CaHfCu4Al2 (P-6m2)

The starting structure is a calculated one from the Open Quantum Materials Database.

How was it computed?
Structure relaxed by r2SCAN in a DFT program. Relaxed separately: the hybrid HSE06 and PBEsol.

Computing times, on virtual CPUs of a shared AMD EPYC server
Method | k-points | One run
r2SCAN | 10×10×5 | 70 s on 1 CPU
PBEsol | 10×10×5 | 48 s on 1 CPU
r2SCAN+SOC | 10×10×5 | 2.2 min on 1 CPU
HSE06 | 8×8×4 | 59 s on 6 CPUs
One run is the wall time to compute the 8-atom cell from scratch, at fixed geometry with those k-points, plus any analysis of its bands, orbitals and charges, which differs between methods.

The resistivity is only the part that phonons cause in a perfect, ordered crystal, by the Boltzmann equation with harmonic phonons and no thermal expansion. In tests, half of 74 compounds measured 1.1 to 2 times r2SCAN's value, or 1.2 to 2.1 times PBEsol's, in part from their defects. A quarter measured more, carbides often several times as much, and a few about a third less than was computed. Spin-orbit coupling is left out, and can matter with Hf: in tests with Ta, W, Re, Ir and Pt, leaving it out put the resistivity 4 to 36% low. The mean over directions is the inverse of the mean conductivity, and is near a polycrystal's value. HSE06 tends to make a metal's bands too wide and its moments too large, so a GGA is often nearer to measurement.

Where are the atoms?
The crystal is hexagonal (P-6m2). Its primitive cell in extended XYZ format, in Å:
8
Lattice="4.2325 0 0 -2.1162 3.6654 0 0 0 8.4942" pbc="T T T"
Al 2.116 1.222 2.464
Al 2.116 1.222 6.03
Ca 0 0 0
Cu 0 0 2.94
Cu 0 0 5.554
Cu 0 2.444 1.639
Cu 0 2.444 6.855
Hf 0 2.444 4.247

What does the calculation predict?
Formation energy (eV/atom): r2SCAN gives −0.281, HSE06 gives −0.263, PBEsol gives −0.265
Volume per atom (Å³): r2SCAN gives 16.47, HSE06 gives 16.96, PBEsol gives 16.14
Resistivity from phonons at 300 K (mean over directions), in μΩ cm: r2SCAN gives 22.7, PBEsol gives 22.3
Bulk modulus (GPa): PBEsol gives 87

It has no band gap in r2SCAN. It has none in HSE06 either.

What is known of its stability?
At 0 K, r2SCAN finds no imaginary vibration in a supercell of 256 atoms.